Relaxed structures: CuGaBr4

In CuGaBr4, a fraction x of the Cu atoms was replaced by Ag. Every composition used one cell of 12 atoms with 2 of these sites, and the atoms and the lattice relaxed.

CuGaBr4 (C2), relaxed in r2SCAN (our DFT code):
{"group": "C2", "cell": {"a": 8.205, "b": 10.633, "c": 5.802, "beta": 135.0}, "sites": [["Br", "4c", 0.2367, 0.1247, 0.4998], ["Br", "4c", 0.2368, 0.3753, 0.9736], ["Cu", "2a", 0, 0, 0], ["Ga", "2b", 0, 0.25, 0.5]]}

CuGaBr4 (C2), relaxed in PBEsol+D3(BJ) (GPAW):
{"group": "C2", "cell": {"a": 7.705, "b": 10.587, "c": 5.45, "beta": 134.99}, "sites": [["Br", "4c", 0.2356, 0.6235, 0.4768], ["Br", "4c", 0.2411, 0.3765, 0.0055], ["Cu", "2a", 0, 0, 0], ["Ga", "2b", 0, 0.25, 0.5]]}

CuGaBr4 (C2), relaxed in r2SCAN+D4 (our DFT code):
{"group": "C2", "cell": {"a": 8.002, "b": 10.665, "c": 5.659, "beta": 135.0}, "sites": [["Br", "4c", 0.2376, 0.375, 0.9842], ["Br", "4c", 0.2466, 0.125, 0.5089], ["Cu", "2a", 0, 0, 0], ["Ga", "2b", 0, 0.25, 0.5]]}

CuGaBr4 (C2), relaxed in r2SCANh (our DFT code):
{"group": "C2", "cell": {"a": 8.223, "b": 10.61, "c": 5.814, "beta": 134.99}, "sites": [["Br", "4c", 0.235, 0.625, 0.9711], ["Br", "4c", 0.2361, 0.8749, 0.501], ["Cu", "2a", 0, 0, 0], ["Ga", "2b", 0, 0.75, 0.5]]}

CuGaBr4 (C2), relaxed in HSE06 (our DFT code):
{"group": "C2", "cell": {"a": 8.602, "b": 10.557, "c": 6.082, "beta": 134.99}, "sites": [["Br", "4c", 0.2197, 0.8752, 0.4871], ["Br", "4c", 0.2326, 0.6248, 0.9523], ["Cu", "2a", 0, 0, 0], ["Ga", "2b", 0, 0.75, 0.5]]}

CuAgGa2Br8 (C2), relaxed in PBEsol (our DFT code):
{"group": "C2", "cell": {"a": 8.352, "b": 10.546, "c": 8.391, "beta": 90.06}, "sites": [["Ag", "2a", 0, 0.0036, 0], ["Br", "4c", 0.0124, 0.8783, 0.2727], ["Br", "4c", 0.0214, 0.3718, 0.7421], ["Br", "4c", 0.2299, 0.6352, 0.0181], ["Br", "4c", 0.245, 0.6155, 0.482], ["Cu", "2b", 0, 0.4949, 0.5], ["Ga", "4c", 0.2413, 0.75, 0.2576]]}

CuAgGa2Br8 (C2), relaxed in PBEsol+D3(BJ) (GPAW):
{"group": "C2", "cell": {"a": 7.864, "b": 10.643, "c": 7.928, "beta": 90.07}, "sites": [["Ag", "2a", 0, 0.0016, 0], ["Br", "4c", 0.0033, 0.1284, 0.281], ["Br", "4c", 0.0064, 0.6238, 0.2434], ["Br", "4c", 0.2244, 0.3634, 0.9995], ["Br", "4c", 0.2388, 0.8827, 0.4944], ["Cu", "2b", 0, 0.5015, 0.5], ["Ga", "4c", 0.2456, 0.2501, 0.7449]]}

CuAgGa2Br8 (C2), relaxed in r2SCAN+D4 (our DFT code):
{"group": "C2", "cell": {"a": 8.189, "b": 10.724, "c": 8.275, "beta": 90.01}, "sites": [["Ag", "2a", 0, 0.0007, 0], ["Br", "4c", 0.0076, 0.1273, 0.7226], ["Br", "4c", 0.0181, 0.6273, 0.2525], ["Br", "4c", 0.228, 0.3616, 0.9853], ["Br", "4c", 0.2476, 0.882, 0.4847], ["Cu", "2b", 0, 0.503, 0.5], ["Ga", "4c", 0.2431, 0.25, 0.7424]]}

CuAgGa2Br8 (C2), relaxed in r2SCANh (our DFT code):
{"group": "C2", "cell": {"a": 8.439, "b": 10.652, "c": 8.513, "beta": 90.08}, "sites": [["Ag", "2a", 0, 0.0023, 0], ["Br", "4c", 0.0152, 0.8761, 0.2739], ["Br", "4c", 0.025, 0.3704, 0.7424], ["Br", "4c", 0.2292, 0.6371, 0.0234], ["Br", "4c", 0.2462, 0.6177, 0.4794], ["Cu", "2b", 0, 0.4953, 0.5], ["Ga", "4c", 0.2412, 0.75, 0.2589]]}

CuAgGa2Br8 (C2), relaxed in HSE06 (our DFT code):
{"group": "C2", "cell": {"a": 8.818, "b": 10.644, "c": 8.874, "beta": 90.08}, "sites": [["Ag", "2a", 0, 0.0038, 0], ["Br", "4c", 0.0259, 0.8791, 0.2666], ["Br", "4c", 0.0329, 0.3685, 0.7342], ["Br", "4c", 0.2364, 0.6356, 0.0341], ["Br", "4c", 0.2379, 0.6175, 0.4724], ["Cu", "2b", 0, 0.4947, 0.5], ["Ga", "4c", 0.2412, 0.7501, 0.2602]]}

AgGaBr4 (C2), relaxed in r2SCAN (our DFT code):
{"group": "C2", "cell": {"a": 8.609, "b": 10.789, "c": 6.087, "beta": 134.99}, "sites": [["Ag", "2a", 0, 0, 0], ["Br", "4c", 0.2059, 0.3717, 0.4614], ["Br", "4c", 0.2444, 0.1283, 0.9503], ["Ga", "2b", 0, 0.25, 0.5]]}

AgGaBr4 (started in C2), relaxed in PBEsol (our DFT code):
{"group": "I-4", "cell": {"a": 6.008, "c": 10.673}, "sites": [["Ag", "2a", 0, 0, 0], ["Br", "8g", 0.2095, 0.7463, 0.6265], ["Ga", "2d", 0, 0.5, 0.75]]}

AgGaBr4 (C2), relaxed in r2SCAN+D4 (our DFT code):
{"group": "C2", "cell": {"a": 8.399, "b": 10.808, "c": 5.939, "beta": 135.0}, "sites": [["Ag", "2a", 0, 0, 0], ["Br", "4c", 0.2076, 0.6294, 0.9616], ["Br", "4c", 0.246, 0.3706, 0.4536], ["Ga", "2b", 0, 0.75, 0.5]]}

AgGaBr4 (C2), relaxed in HSE06 (our DFT code):
{"group": "C2", "cell": {"a": 8.975, "b": 10.857, "c": 6.347, "beta": 134.99}, "sites": [["Ag", "2a", 0, 0, 0], ["Br", "4c", 0.2061, 0.6283, 0.932], ["Br", "4c", 0.2259, 0.8717, 0.5197], ["Ga", "2b", 0, 0.75, 0.5]]}
